Relaxed structures: RhAsP

One point defect at a time was put into RhAsP: P vacancy (site 2 of 2); Rh-on-P antisite (site 2 of 2); H interstitial. The perfect cell has 36 atoms. Its lattice was held, and the atoms relaxed.

RhAsP (P1), relaxed in r2SCAN:
36
Lattice="5.9336 5.9535 0.0012 2.4003 -5.9535 -5.5247 -3.5333 5.9535 -5.5259" pbc="T T T"
P 2.47 3.745 -10.386
As -0.044 2.271 -8.925
P 2.804 0.79 -8.663
P 2.804 6.743 -8.663
Rh 4.978 5.954 -8.454
Rh 2.224 2.977 -8.121
P -1.536 3.767 -7.912
P 4.398 3.767 -7.911
As 1.312 -0.706 -7.651
As 1.312 5.248 -7.651
P 4.731 0.768 -6.188
P -1.203 6.722 -6.189
P 4.731 6.722 -6.188
As 1.581 -3.688 -5.879
As 1.581 2.266 -5.879
As 1.581 8.219 -5.879
Rh 3.915 -2.962 -5.787
Rh -2.018 2.991 -5.788
Rh 3.915 2.991 -5.787
Rh 0.884 0.015 -5.262
Rh 6.817 0.015 -5.261
Rh 0.884 5.968 -5.262
As 3.219 -0.711 -5.172
As -2.715 5.243 -5.173
As 3.219 5.243 -5.172
P 0.069 3.745 -4.862
P 6.003 3.745 -4.861
As 3.489 2.271 -3.399
As 3.489 8.225 -3.399
P 0.404 0.79 -3.138
Rh 2.578 0 -2.929
Rh 2.578 5.954 -2.929
Rh -0.176 2.977 -2.596
Rh 5.757 2.977 -2.595
P 1.998 3.767 -2.386
As 4.845 5.248 -2.125

RhAsP (P1), relaxed in PBEsol:
36
Lattice="5.8892 5.921 -0.0121 2.3947 -5.921 -5.4935 -3.4945 5.921 -5.4813" pbc="T T T"
P 2.465 3.737 -10.306
As -0.016 2.248 -8.881
P 2.799 0.794 -8.6
P 2.799 6.715 -8.6
Rh 4.963 5.922 -8.419
Rh 2.223 2.962 -8.062
P -1.502 3.755 -7.867
P 4.387 3.755 -7.879
As 1.312 -0.713 -7.587
As 1.312 5.208 -7.587
P 4.719 0.777 -6.174
P -1.17 6.698 -6.162
P 4.719 6.698 -6.174
As 1.576 -3.673 -5.834
Rh 3.905 -2.952 -5.768
As 1.576 2.248 -5.834
Rh -1.984 2.969 -5.756
Rh 3.905 2.969 -5.768
As 1.576 8.169 -5.834
As 3.212 -0.713 -5.154
Rh 0.883 0.009 -5.218
Rh 6.772 0.009 -5.23
As 3.212 5.208 -5.154
Rh 0.883 5.93 -5.218
As -2.678 5.208 -5.142
P 0.07 3.737 -4.813
P 5.959 3.737 -4.825
As 3.479 2.248 -3.4
As 3.479 8.169 -3.4
P 0.404 0.794 -3.107
Rh 2.568 0.001 -2.925
Rh 2.568 5.922 -2.925
Rh -0.172 2.962 -2.569
Rh 5.717 2.962 -2.581
P 1.992 3.755 -2.385
As 4.806 5.208 -2.106

A neutral P vacancy (site 2 of 2) in RhAsP (P1), 36-atom cell, relaxed in r2SCAN:
35
Lattice="5.9336 5.9535 0.0012 2.4003 -5.9535 -5.5247 -3.5333 5.9535 -5.5259" pbc="T T T"
P 2.447 3.739 -10.387
As -0.057 2.252 -8.871
P 2.811 0.784 -8.664
P 2.845 6.73 -8.613
Rh 5.033 5.901 -8.473
Rh 2.226 2.976 -8.123
P 4.401 3.746 -7.905
P -1.551 3.781 -7.906
As 1.305 -0.716 -7.656
As 1.33 5.255 -7.632
P 4.706 0.771 -6.173
P -1.166 6.73 -6.187
As 1.568 -3.707 -5.883
As 1.542 2.244 -5.898
As 1.573 8.234 -5.877
Rh 3.906 -2.977 -5.774
Rh 3.899 2.992 -5.782
Rh -2.064 3.083 -5.774
Rh 0.887 -0.041 -5.295
Rh 6.773 0.004 -5.263
Rh 0.903 5.975 -5.265
As 3.191 -0.72 -5.168
As 3.4 5.397 -5.213
As -2.723 5.259 -5.144
P 5.994 3.718 -4.865
P 0.076 3.757 -4.869
As 3.486 2.275 -3.404
As 3.48 8.217 -3.4
P 0.384 0.778 -3.159
Rh 2.563 0.004 -2.932
Rh 2.572 5.942 -2.922
Rh -0.182 2.964 -2.602
Rh 5.758 2.971 -2.591
P 1.986 3.762 -2.391
As 4.833 5.239 -2.151

A neutral P vacancy (site 2 of 2) in RhAsP (P1), 36-atom cell, relaxed in PBEsol:
35
Lattice="5.8892 5.921 -0.0121 2.3947 -5.921 -5.4935 -3.4945 5.921 -5.4813" pbc="T T T"
P 2.445 3.731 -10.307
As -0.032 2.229 -8.828
P 2.809 0.79 -8.605
P 2.838 6.702 -8.55
Rh 5.01 5.876 -8.418
Rh 2.223 2.961 -8.066
P 4.388 3.734 -7.87
P -1.519 3.768 -7.86
As 1.312 -0.724 -7.597
As 1.322 5.214 -7.571
P 4.695 0.778 -6.16
P -1.132 6.706 -6.164
As 1.533 2.223 -5.855
As 1.565 -3.689 -5.836
Rh 3.898 -2.967 -5.756
Rh 3.885 2.964 -5.764
As 1.575 8.181 -5.832
Rh -2.023 3.052 -5.742
Rh 0.864 -0.04 -5.256
As 3.179 -0.724 -5.156
Rh 6.733 0 -5.224
As 3.416 5.381 -5.206
Rh 0.907 5.936 -5.223
As -2.681 5.223 -5.108
P 5.942 3.714 -4.829
P 0.08 3.751 -4.82
As 3.475 2.249 -3.408
As 3.472 8.161 -3.402
P 0.379 0.784 -3.137
Rh 2.55 0.004 -2.934
Rh 2.567 5.912 -2.919
Rh -0.175 2.951 -2.574
Rh 5.716 2.954 -2.576
P 1.983 3.751 -2.393
As 4.797 5.2 -2.125

A neutral Rh-on-P antisite (site 2 of 2) in RhAsP (P1), 36-atom cell, relaxed in r2SCAN:
36
Lattice="5.9336 5.9535 0.0012 2.4003 -5.9535 -5.5247 -3.5333 5.9535 -5.5259" pbc="T T T"
P 2.461 3.759 -10.379
As -0.05 2.262 -8.903
P 2.791 0.786 -8.657
P 2.832 6.737 -8.618
Rh 5 5.899 -8.538
Rh 2.222 2.981 -8.116
P 4.397 3.745 -7.945
P -1.537 3.777 -7.913
As 1.291 -0.709 -7.646
As 1.311 5.254 -7.638
P 4.736 0.77 -6.178
P -1.187 6.734 -6.212
Rh 4.687 6.666 -6.171
As 1.591 -3.687 -5.876
As 1.561 2.26 -5.884
As 1.564 8.239 -5.871
Rh 3.934 -2.964 -5.784
Rh 3.921 2.994 -5.792
Rh -2.063 3.072 -5.78
Rh 6.805 0.031 -5.256
Rh 0.861 5.979 -5.262
As 3.248 -0.718 -5.168
Rh 0.948 -0.028 -5.24
As -2.712 5.273 -5.209
As 3.223 5.255 -5.166
P 0.064 3.755 -4.863
P 6.025 3.73 -4.848
As 3.498 2.273 -3.406
As 3.495 8.214 -3.411
P 0.397 0.784 -3.151
Rh 2.584 0.001 -2.939
Rh 2.561 5.955 -2.906
Rh -0.176 2.978 -2.593
Rh 5.756 2.979 -2.586
P 1.993 3.768 -2.382
As 4.841 5.252 -2.13

A neutral Rh-on-P antisite (site 2 of 2) in RhAsP (P1), 36-atom cell, relaxed in PBEsol:
36
Lattice="5.8892 5.921 -0.0121 2.3947 -5.921 -5.4935 -3.4945 5.921 -5.4813" pbc="T T T"
P 2.457 3.755 -10.297
As -0.02 2.238 -8.858
P 2.786 0.792 -8.594
Rh 4.99 5.867 -8.506
P 2.835 6.708 -8.548
Rh 2.221 2.968 -8.056
P 4.388 3.732 -7.913
P -1.503 3.764 -7.868
As 1.293 -0.718 -7.585
As 1.309 5.215 -7.573
P 4.721 0.779 -6.163
Rh 4.663 6.635 -6.156
P -1.153 6.713 -6.188
As 1.588 -3.672 -5.831
Rh 3.924 -2.954 -5.764
As 1.552 2.239 -5.842
Rh 3.91 2.97 -5.773
As 1.561 8.188 -5.824
Rh -2.029 3.051 -5.748
Rh 0.942 -0.034 -5.198
Rh 6.758 0.027 -5.224
As -2.674 5.242 -5.185
Rh 0.86 5.941 -5.216
As 3.24 -0.721 -5.15
As 3.214 5.222 -5.147
P 0.064 3.748 -4.814
P 5.979 3.721 -4.812
As 3.49 2.248 -3.408
As 3.488 8.156 -3.414
P 0.398 0.789 -3.121
Rh 2.574 0.002 -2.936
Rh 2.551 5.924 -2.901
Rh -0.169 2.963 -2.566
Rh 5.717 2.964 -2.57
P 1.989 3.756 -2.382
As 4.802 5.213 -2.111

A neutral H interstitial in RhAsP (P1), 36-atom cell, relaxed in r2SCAN:
37
Lattice="5.9336 5.9535 0.0012 2.4003 -5.9535 -5.5247 -3.5333 5.9535 -5.5259" pbc="T T T"
P 2.464 3.739 -10.427
As -0.059 2.27 -8.992
P 2.784 0.803 -8.693
P 2.768 6.758 -8.706
Rh 4.947 5.978 -8.469
Rh 2.188 2.99 -8.155
P -1.604 3.791 -8.104
P 4.359 3.789 -7.938
As 1.287 -0.692 -7.679
As 1.287 5.264 -7.689
H -0.813 3.465 -6.819
P 4.719 0.777 -6.213
P -1.222 6.722 -6.219
P 4.703 6.709 -6.182
As 1.562 -3.689 -5.907
As 1.569 2.271 -5.892
As 1.576 8.229 -5.928
Rh 3.902 -2.958 -5.819
Rh 3.901 3 -5.825
Rh -1.979 2.979 -5.699
Rh 0.856 0.021 -5.304
Rh 6.803 0.012 -5.294
Rh 0.864 5.981 -5.294
As 3.202 -0.696 -5.212
As -2.727 5.244 -5.173
As 3.192 5.245 -5.191
P 5.969 3.755 -4.934
P 0.116 3.766 -4.811
As 3.447 2.278 -3.439
As 3.473 8.236 -3.393
P 0.383 0.799 -3.166
Rh 2.557 0.021 -2.969
Rh 2.56 5.967 -2.946
Rh 5.696 2.989 -2.687
Rh -0.196 2.984 -2.6
P 1.982 3.78 -2.411
As 4.827 5.251 -2.16

A neutral H interstitial in RhAsP (P1), 36-atom cell, relaxed in PBEsol:
37
Lattice="5.8892 5.921 -0.0121 2.3947 -5.921 -5.4935 -3.4945 5.921 -5.4813" pbc="T T T"
P 2.459 3.736 -10.344
As -0.036 2.252 -8.948
P 2.775 0.811 -8.628
P 2.76 6.731 -8.642
Rh 4.93 5.948 -8.436
Rh 2.183 2.978 -8.094
P -1.582 3.782 -8.041
P 4.345 3.779 -7.909
As 1.284 -0.697 -7.615
As 1.283 5.227 -7.622
H -0.704 3.328 -6.78
P 4.706 0.789 -6.198
P -1.189 6.706 -6.19
P 4.687 6.68 -6.173
As 1.557 -3.671 -5.861
As 1.572 8.182 -5.88
Rh 3.892 -2.942 -5.8
As 1.568 2.255 -5.842
Rh 3.89 2.98 -5.807
Rh -1.939 2.966 -5.697
Rh 0.853 0.019 -5.257
Rh 6.758 0.01 -5.262
As 3.193 -0.695 -5.192
As 3.181 5.211 -5.173
Rh 0.863 5.947 -5.247
As -2.688 5.215 -5.148
P 5.927 3.75 -4.892
P 0.114 3.764 -4.765
As 3.433 2.258 -3.441
As 3.457 8.185 -3.403
P 0.379 0.806 -3.134
Rh 2.544 0.023 -2.959
Rh 2.547 5.939 -2.944
Rh 5.652 2.976 -2.663
Rh -0.196 2.973 -2.574
P 1.972 3.77 -2.412
As 4.784 5.216 -2.139
